Relaxed structures: Ag

In pure Ag, every Ag atom was replaced by Ni, Cu, Pt or Au. Each began in the structure of Ag, and the atoms and the lattice relaxed within its symmetry.

Ag (Fm-3m), relaxed in optB88-vdW (Quantum ESPRESSO):
{"group": "Fm-3m", "cell": {"a": 4.137}, "sites": [["Ag", "4a", 0, 0, 0]]}

Au (Fm-3m), relaxed in optB88-vdW (Quantum ESPRESSO):
{"group": "Fm-3m", "cell": {"a": 4.156}, "sites": [["Au", "4a", 0, 0, 0]]}
